Crystal record: V3RhSi2Ge (Pnma)

The starting structure is that of Sc3RhSi3 (Pnma), with Sc replaced by V, and the Si on one of its sites replaced by Ge.

Method
VASP relaxed the atoms and the lattice in PBE, with PBE PAW potentials (Si, V_pv, Ge_d, Rh_pv), a 520 eV cutoff, Gaussian smearing of 0.1 eV and 2×8×3 k-points along the computed cell's own vectors. The spins are collinear and spin–orbit coupling is left out, so no moment has an orbital part. An atom's moment is the part within a sphere round it, so the atoms' moments needn't add up to the cell's.

Computing times, on virtual CPUs of a shared server
Method | k-points | Work | Runs | Total CPU time
PBE (VASP) | 2×8×3 | 1 cell of 28 atoms, relaxed | 5 | 7.3 h
A total includes any relaxation, mostly from another method's geometry, and further runs for band edges, spin states, other properties or references, whose cells and meshes can differ.

The PBE formation energy is against the pure elements, each relaxed by the same method, and has no fitted corrections. In a test on known compounds, such values lay typically 0.05 eV per atom from measured enthalpies, and over 0.18 in one case of ten. It doesn't show whether the crystal is stable against other compounds.

Structure
The crystal is orthorhombic, Pnma (No. 62), with a = 11.347 Å, b = 3.390 Å, c = 10.223 Å. These and the sites are of the conventional cell, and the computed one has 28 atoms.

Element | Site | Position | Spin moment in PBE (μB)
Si | 4c | 0.1754, 3/4, 0.0074 | 0.00
Si | 4c | 0.0390, 1/4, 0.6761 | 0.00
V | 4c | 0.0307, 1/4, 0.1046 | 0.00
V | 4c | 0.0937, 1/4, 0.4371 | 0.00
V | 4c | 0.3086, 1/4, 0.1150 | 0.00
Ge | 4c | 0.1579, 3/4, 0.2410 | 0.00
Rh | 4c | 0.1644, 1/4, 0.8601 | 0.00

Results
Net spin moment of the 28-atom cell: PBE gives 0.00 μB
Formation energy: PBE gives −0.381 eV/atom
Volume: PBE gives 14.04 Å³ per atom

In PBE the state given has no atom with a moment of 0.1 μB or more, and no gap or one of under 0.1 eV. Its spins started with sizes of 2.5 μB on V. The crystal was first relaxed from a start with parallel spins, and two other patterns of signs were then tried at that geometry. Both ended with much the same moments as the first. An order that wasn't tried may lie lower. The relaxation kept the symmetry of the atoms and their starting spins. Any distortions of under 0.02 Å were then averaged out.